Trigonal ZnMoN2 from first principles

This crystal was derived from ZnMoN2 (P63/mmc) by rearranging the Zn and Mo atoms into a pattern of space group P-3m1.

Method
Structure relaxed by r2SCAN in our DFT code. Also run on that structure: the hybrid HISS (our DFT code). Relaxed separately: the machine-learned potential SevenNet-0.

Computing times, on virtual CPUs of a shared AMD EPYC server
Method | k-points | One run
r2SCAN (our DFT code) | 13×13×2 | 63 s on 1 CPU
r2SCAN (VASP) | 13×13×2 | not given
SCAN+rVV10 (VASP) | 13×13×2 | not given
HISS (our DFT code) | 12×12×2 | 69 s on 8 CPUs
HSE06 (VASP) | 7×7×1 | not given
SevenNet-0 | n/a | under 1 s on 1 CPU
One run is the wall time to compute the 16-atom cell from scratch, at fixed geometry with those k-points, plus any analysis of its bands, orbitals and charges, which differs between methods.

A machine-learned potential finds that this structure, once disturbed, distorts and gains at least 137 meV per atom. HISS tends to make a metal's bands too wide and its moments too large, so a GGA is often nearer to measurement. HISS is a doubly range-separated hybrid on PBE, with exact exchange only at middle range. The density of states is a broadened average over interpolated bands, and can be 20% or more from the value at the Fermi level itself.

Structure
The crystal is trigonal (P-3m1). Its primitive cell in POSCAR format:
ZnMoN2
1.0
2.9196 0 0
-1.4598 2.5285 0
0 0 21.8793
N Zn Mo
8 4 4
Direct
0.3333 0.6667 0.3053
0.3333 0.6667 0.817
0.6667 0.3333 0.1947
0.6667 0.3333 0.683
0.6667 0.3333 0.0628
0.6667 0.3333 0.5645
0.3333 0.6667 0.4372
0.3333 0.6667 0.9355
0 0 0.0083
0 0 0.4917
0.3333 0.6667 0.1154
0.6667 0.3333 0.3846
0 0 0.25
0 0 0.75
0.3333 0.6667 0.6217
0.6667 0.3333 0.8783

Stability
At 0 K, SevenNet-0 finds it unstable, with imaginary vibration at the zone centre (down to 123i cm⁻¹). In r2SCAN another ordering, of space group P63/mmc, lies 319 meV/atom lower.

Properties
Formation energy (eV/atom): r2SCAN gives −0.096, SevenNet-0 gives −0.052
Volume per atom (Å³): r2SCAN gives 10.09, SevenNet-0 gives 10.63
Density of states within 0.4 eV of E_F (states/eV per atom): r2SCAN gives 0.33, HISS gives 0.24

It has no band gap in r2SCAN, and the states at the Fermi level are mainly Mo d and N p. It has none in HISS either.